Relaxed structures: GaInN2

One point defect at a time was put into GaInN2: N vacancy (next to 1 Ga and 3 In); In vacancy; In interstitial. The perfect cell has 36 atoms. Its lattice was held, and the atoms relaxed.

A neutral N vacancy (next to 1 Ga and 3 In) in GaInN2 (P3m1), 36-atom cell, relaxed in r2SCAN (VASP):
{"group": "R3m", "cell": {"a": 10.096, "c": 16.528}, "sites": [["Ga", "3a", 0, 0, 0.2844], ["Ga", "3a", 0, 0, 0.6098], ["Ga", "3a", 0, 0, 0.9404], ["Ga", "18c", 0.0001, 0.3336, 0.2758], ["In", "9b", 0.2035, 0.1017, 0.1105], ["In", "9b", 0.2215, 0.4431, 0.1112], ["In", "9b", 0.2219, 0.4439, 0.4428], ["N", "3a", 0, 0, 0.4926], ["N", "3a", 0, 0, 0.8241], ["N", "9b", 0.2213, 0.1106, 0.3114], ["N", "9b", 0.222, 0.111, 0.977], ["N", "9b", 0.222, 0.4441, 0.3109], ["N", "18c", 0.0062, 0.3368, 0.8253]]}

A neutral In vacancy in GaInN2 (P3m1), 36-atom cell, spin-polarized, relaxed in r2SCAN (VASP):
{"group": "R3m", "cell": {"a": 10.096, "c": 16.528}, "sites": [["Ga", "9b", 0.1076, 0.5538, 0.8315], ["Ga", "9b", 0.109, 0.2179, 0.4999], ["Ga", "9b", 0.1097, 0.5549, 0.4973], ["In", "3a", 0, 0, 0.6685], ["In", "3a", 0, 0, 0.9977], ["In", "18c", 0.0059, 0.3376, 0.9986], ["N", "3a", 0, 0, 0.1885], ["N", "3a", 0, 0, 0.5373], ["N", "3a", 0, 0, 0.8657], ["N", "9b", 0.1077, 0.5539, 0.3804], ["N", "9b", 0.1106, 0.2211, 0.048], ["N", "9b", 0.1109, 0.5555, 0.0512], ["N", "18c", 0.0005, 0.3335, 0.2005]]}

A neutral In interstitial in GaInN2 (P3m1), 36-atom cell, relaxed in r2SCAN (VASP):
37
Lattice="5.0478 -2.9143 5.5092 0 -5.8287 -5.5092 5.0478 2.9143 -5.5092" pbc="T T T"
N 5.266 -3.04 -7.702
In 5.039 -2.909 -5.541
In 1.61 -3.015 -5.31
In 3.416 0.113 -5.31
N 8.654 -4.996 -5.127
N 1.76 -4.98 -4.713
N 5.105 -4.858 -4.73
N 6.76 -1.992 -4.73
N 3.36 -1.94 -4.731
N 5.193 0.965 -4.713
Ga 8.978 -5.183 -3.302
Ga 4.833 -4.968 -2.835
Ga 1.747 -4.912 -2.808
Ga 3.374 -1.948 -2.788
Ga 6.719 -1.702 -2.835
Ga 5.128 0.944 -2.808
N 1.682 -2.951 -2.251
N 3.397 0.019 -2.251
N 3.276 -5.88 -2.217
N 5.097 -2.943 -2.2
N 6.731 0.103 -2.217
In 7.275 -4.2 -2.011
N 6.133 -6.105 -1.887
N 8.353 -2.259 -1.887
In 0.246 -0.142 -0.299
In 3.394 -5.874 -0.08
In 1.768 -2.976 -0.082
In 3.461 -0.043 -0.082
In 6.784 -0.002 -0.08
In 5.126 -2.96 0.033
N 3.417 -1.973 0.76
N 4.974 -4.903 0.857
N 6.733 -1.856 0.857
Ga 5.001 -4.847 2.744
Ga 3.4 -1.963 2.693
Ga 6.698 -1.907 2.744
N 5.104 -2.947 3.139

A neutral In interstitial in GaInN2 (P3m1), 36-atom cell, relaxed in PBEsol (Quantum ESPRESSO):
37
Lattice="5.026 -2.9018 5.4931 0 -5.8036 -5.4931 5.026 2.9018 -5.4931" pbc="T T T"
N 5.249 -3.031 -7.665
In 5.008 -2.892 -5.526
In 1.599 -3.004 -5.294
In 3.401 0.117 -5.294
N 8.623 -4.978 -5.146
N 1.748 -4.959 -4.694
N 5.081 -4.83 -4.713
N 6.724 -1.985 -4.713
N 3.335 -1.925 -4.723
N 5.169 0.966 -4.694
Ga 8.972 -5.18 -3.329
Ga 1.742 -4.887 -2.79
Ga 4.811 -4.928 -2.819
Ga 3.354 -1.936 -2.777
Ga 6.673 -1.703 -2.819
Ga 5.103 0.935 -2.79
N 3.268 -5.854 -2.201
N 1.672 -2.937 -2.239
N 5.072 -2.928 -2.185
N 3.38 0.02 -2.239
N 6.703 0.097 -2.201
In 7.274 -4.199 -2.043
N 6.116 -6.065 -1.874
N 8.31 -2.264 -1.874
In 0.26 -0.15 -0.313
In 3.373 -5.846 -0.076
In 1.758 -2.964 -0.078
In 3.446 -0.041 -0.078
In 6.749 0.002 -0.076
In 5.093 -2.94 0.029
N 4.95 -4.875 0.847
N 3.395 -1.96 0.765
N 6.697 -1.849 0.847
Ga 4.98 -4.838 2.735
Ga 3.385 -1.954 2.697
Ga 6.68 -1.894 2.735
N 5.083 -2.935 3.124
